Sr2CaF6 (P-3m1)

The starting structure is that of SrF2 (Fm-3m), with 1/3 of the Sr replaced by Ca in one ordered arrangement.

Method
LDA: plane-wave DFT (Quantum ESPRESSO), gave the structure
HSE06@PBE: hybrid DFT (GPAW), at the LDA geometry
PET-MAD-S 1.6+D3(BJ): machine-learned potential, relaxed for itself
GLLB-SC: DFT with a model potential (GPAW), at the LDA geometry

Properties
Band gap (eV): LDA gives 6.86, HSE06@PBE gives 9.34, GLLB-SC gives 13.07
Formation energy (eV/atom): LDA gives −4.191, PET-MAD-S 1.6+D3(BJ) gives −4.300
Volume per atom (Å³): LDA gives 14.29, PET-MAD-S 1.6+D3(BJ) gives 15.17
Bulk modulus (GPa): LDA gives 91, PET-MAD-S 1.6+D3(BJ) gives 78
Harmonic-mean electron mass (m_e): LDA gives 0.518, GLLB-SC gives 0.579
Harmonic-mean hole mass (m_e): LDA gives 2.97

In LDA the gap is indirect; the valence edge is mainly F p; the conduction edge is mainly Sr s and F s.

Stability
At 0 K, LDA finds no imaginary vibration at the zone centre.

Structure
The crystal is trigonal (P-3m1). Its primitive cell in fractional coordinates:
a, b, c = 3.933, 3.933, 9.601 Å; α, β, γ = 90°, 90°, 120°
F 0.3333 0.6667 0.4155
F 0.6667 0.3333 0.5845
F 0.6667 0.3333 0.0722
F 0 0 0.2373
F 0 0 0.7627
F 0.3333 0.6667 0.9278
Ca 0 0 0
Sr 0.3333 0.6667 0.6734
Sr 0.6667 0.3333 0.3266

Sr has 8 F at 2.43 to 2.48 Å; Ca has 8 F at 2.28 to 2.37 Å.

Computing times, on virtual CPUs of a shared server
Method | k-points | One run
LDA (Quantum ESPRESSO) | 7×7×3 | not given
GLLB-SC (GPAW) | 7×7×3 | 2.4 min on 2 CPUs
HSE06@PBE (GPAW) | 4×4×2 | 2.1 min on 2 CPUs
PET-MAD-S 1.6+D3(BJ) | n/a | under 1 s on 1 CPU
One run is the wall time to compute the 9-atom cell from scratch, at fixed geometry with those k-points, plus any analysis of its bands, orbitals and charges, which differs between methods.